Relaxed structures: HfZrO4

Films of HfZrO4 with (100) faces were cut to different thicknesses. Each has the bulk's composition, and bare surfaces. Indices refer to the conventional cell of the ordered crystal (P21). The in-plane lattice was held at the bulk's, and all atoms relaxed.

HfZrO4 (P21), relaxed in PBEsol (Quantum ESPRESSO):
{"group": "P2_1", "cell": {"a": 5.034, "b": 5.055, "c": 5.24, "beta": 90.02}, "sites": [["Hf", "2a", 0.2682, 0.7411, 0.4673], ["O", "2a", 0.0686, 0.3824, 0.3677], ["O", "2a", 0.0733, 0.8787, 0.1329], ["O", "2a", 0.4601, 0.4905, 0.7319], ["O", "2a", 0.4614, 0.9903, 0.7648], ["Zr", "2a", 0.2666, 0.243, 0.0319]]}

The (100) surface of HfZrO4 (P21), 5.0 Å film, relaxed in PBEsol (Quantum ESPRESSO):
12
Lattice="5.0552 0 0 0 5.2401 0 0 0 17.3461" pbc="T T F"
O 2.994 3.474 6.578
O 0.48 4.358 6.578
Hf 1.411 2.989 7.644
Zr 3.938 4.856 7.571
O 0.074 1.402 8.234
O 2.598 1.247 8.253
O 2.602 3.838 9.113
O 0.071 3.994 9.093
Hf 3.939 2.251 9.702
Zr 1.411 0.385 9.775
O 3.008 0.883 10.768
O 0.466 1.766 10.768

The (100) surface of HfZrO4 (P21), 10.1 Å film, relaxed in PBEsol (Quantum ESPRESSO):
24
Lattice="5.0552 0 0 0 5.2401 0 0 0 22.3719" pbc="T T F"
O 2.955 3.466 6.552
O 0.442 4.356 6.559
Zr 3.89 4.883 7.536
Hf 1.368 2.948 7.618
O 0.095 1.332 8.378
O 2.621 1.316 8.383
O 0.003 3.941 9.007
O 2.534 3.904 9.013
Zr 1.318 0.25 9.831
Hf 3.856 2.374 9.824
O 3.225 0.653 10.774
O 0.683 1.976 10.788
O 3.211 3.264 11.584
O 0.697 4.588 11.598
Hf 1.328 2.867 12.548
Zr 3.845 4.991 12.541
O 0.007 1.336 13.359
O 2.53 1.3 13.365
O 0.094 3.925 13.989
O 2.623 3.909 13.994
Zr 1.363 0.358 14.836
Hf 3.896 2.293 14.754
O 2.97 0.885 15.813
O 0.428 1.775 15.82

The (100) surface of HfZrO4 (P21), 15.1 Å film, relaxed in PBEsol (Quantum ESPRESSO):
36
Lattice="5.0552 0 0 0 5.2401 0 0 0 27.3977" pbc="T T F"
O 2.938 3.464 6.547
O 0.424 4.357 6.555
Zr 3.871 4.885 7.529
Hf 1.35 2.944 7.611
O 0.079 1.329 8.384
O 2.604 1.319 8.387
O 2.512 3.91 9.003
O 5.036 3.935 8.998
Zr 1.293 0.238 9.832
Hf 3.832 2.387 9.827
O 3.176 0.673 10.794
O 0.633 1.954 10.814
O 3.204 3.28 11.567
O 0.693 4.575 11.583
Hf 1.347 2.813 12.54
Zr 3.864 5.049 12.53
O 0.08 1.252 13.485
O 2.607 1.387 13.483
O 0.079 3.855 13.914
O 2.608 3.989 13.912
Zr 1.337 0.192 14.867
Hf 3.875 2.428 14.857
O 3.221 0.666 15.815
O 0.676 1.961 15.831
O 3.161 3.287 16.584
O 0.648 4.568 16.603
Hf 1.304 2.854 17.571
Zr 3.821 5.004 17.566
O 2.508 1.306 18.399
O 5.039 1.331 18.394
O 0.077 3.922 19.011
O 2.606 3.913 19.014
Hf 3.877 2.297 19.786
Zr 1.344 0.356 19.868
O 2.952 0.884 20.843
O 0.41 1.777 20.851
